Crystal record: CaYbCo4Ge4 (Cmmm)

CaYbCo4Ge4 was modelled from YbCo2Ge2 (I4/mmm) by replacing 50% of the Yb by Ca in an ordered pattern.

r2SCAN: meta-GGA DFT (our DFT code), gave the structure
HSE06: hybrid DFT (our DFT code), relaxed for itself
PBEsol: plane-wave DFT (our DFT code), relaxed for itself

Computing times, on virtual CPUs of a shared AMD EPYC server
Method | k-points | One run
r2SCAN (our DFT code) | 6×7×7 | 2.2 min on 1 CPU
r2SCAN (VASP) | 6×7×7 | not given
PBEsol (our DFT code) | 6×7×7 | 31 s on 1 CPU
SCAN (VASP) | 6×7×7 | not given
HSE06 (our DFT code) | 6×7×7 | 3.1 min on 16 CPUs
One run is the wall time to compute the 10-atom cell from scratch, at fixed geometry with those k-points, plus any analysis of its bands, orbitals and charges, which differs between methods.

The properties listed below are for a state with no moment on Co. HSE06 tends to make a metal's bands too wide and its moments too large, so a GGA is often nearer to measurement. The density of states is a broadened average over interpolated bands, and can be 20% or more from the value at the Fermi level itself.

data_CaYbCo4Ge4
_symmetry_space_group_name_H-M 'Cmmm'
_symmetry_Int_Tables_number 65
_cell_length_a 5.551
_cell_length_b 10.187
_cell_length_c 5.55
_cell_angle_alpha 90
_cell_angle_beta 90
_cell_angle_gamma 90
loop_
_atom_site_label
_atom_site_fract_x
_atom_site_fract_y
_atom_site_fract_z
Co1 0.25 0.25 0.2507
Ge1 0 0.3694 0
Ge2 0 0.1305 0.5
Ca1 0 0 0
Yb1 0 0.5 0.5

At 0 K, r2SCAN finds no imaginary vibration at the zone centre.

Property | r2SCAN | HSE06 | PBEsol
Formation energy (eV/atom) | −0.447 | −0.263 | −0.555
Volume per atom (Å³) | 15.69 | 15.80 | 15.40
Bulk modulus (GPa) | n/a | n/a | 118
Density of states within 0.4 eV of E_F (states/eV per atom) | 1.42 | 0.26 | 1.54
Shear modulus (GPa) | n/a | n/a | 70
Debye temperature from elasticity (K) | n/a | n/a | 394

It has no band gap in r2SCAN, and the states at the Fermi level are mainly Co d. It has none in HSE06 either. In VASP, r2SCAN gives a formation energy of −0.488 eV/atom and a density of states within 0.4 eV of E_F of 0.46 states/eV per atom.